Relaxed structures: AgGaS2

In AgGaS2, every Ag atom was replaced by Li or Au. Each began in the structure of AgGaS2, and the atoms and the lattice relaxed within its symmetry.

AgGaS2 (I-42d), relaxed in vdW-DF2 (SIESTA):
{"group": "I-42d", "cell": {"a": 6.004, "c": 10.806}, "sites": [["Ag", "4a", 0, 0, 0], ["Ga", "4b", 0, 0, 0.5], ["S", "8d", 0.2116, 0.75, 0.625]]}

LiGaS2 (I-42d), relaxed in HSE06 (VASP):
{"group": "I-42d", "cell": {"a": 5.565, "c": 10.31}, "sites": [["Ga", "4b", 0, 0, 0.5], ["Li", "4a", 0, 0, 0], ["S", "8d", 0.2286, 0.75, 0.625]]}

LiGaS2 (I-42d), relaxed in PBEsol (GPAW):
{"group": "I-42d", "cell": {"a": 5.594, "c": 10.289}, "sites": [["Ga", "4b", 0, 0, 0.5], ["Li", "4a", 0, 0, 0], ["S", "8d", 0.2314, 0.75, 0.625]]}

LiGaS2 (I-42d), relaxed in vdW-DF2 (SIESTA):
{"group": "I-42d", "cell": {"a": 5.679, "c": 10.785}, "sites": [["Ga", "4b", 0, 0, 0.5], ["Li", "4a", 0, 0, 0], ["S", "8d", 0.2373, 0.75, 0.625]]}

AuGaS2 (I-42d), unstable to distortion according to a learned potential, relaxed in vdW-DF2 (SIESTA):
{"group": "I-42d", "cell": {"a": 5.973, "c": 10.952}, "sites": [["Au", "4a", 0, 0, 0], ["Ga", "4b", 0, 0, 0.5], ["S", "8d", 0.2153, 0.75, 0.625]]}

AuGaS2 (I-42d), held on the lattice of AgGaS2, relaxed in HSE06 (VASP):
{"group": "I-42d", "cell": {"a": 5.761, "c": 10.465}, "sites": [["Au", "4a", 0, 0, 0], ["Ga", "4b", 0, 0, 0.5], ["S", "8d", 0.2159, 0.75, 0.625]]}

AuGaS2 (I-42d), held on the lattice of AgGaS2, relaxed in PBEsol (GPAW):
{"group": "I-42d", "cell": {"a": 5.668, "c": 10.577}, "sites": [["Au", "4a", 0, 0, 0], ["Ga", "4b", 0, 0, 0.5], ["S", "8d", 0.2254, 0.75, 0.625]]}

AuGaS2 (I-42d), held on the lattice of AgGaS2, relaxed in r2SCAN (VASP):
{"group": "I-42d", "cell": {"a": 5.75, "c": 10.404}, "sites": [["Au", "4a", 0, 0, 0], ["Ga", "4b", 0, 0, 0.5], ["S", "8d", 0.2174, 0.75, 0.625]]}

AuGaS2 (I-42d), held on the lattice of AgGaS2, relaxed in vdW-DF2 (SIESTA):
{"group": "I-42d", "cell": {"a": 6.004, "c": 10.811}, "sites": [["Au", "4a", 0, 0, 0], ["Ga", "4b", 0, 0, 0.5], ["S", "8d", 0.2149, 0.75, 0.625]]}
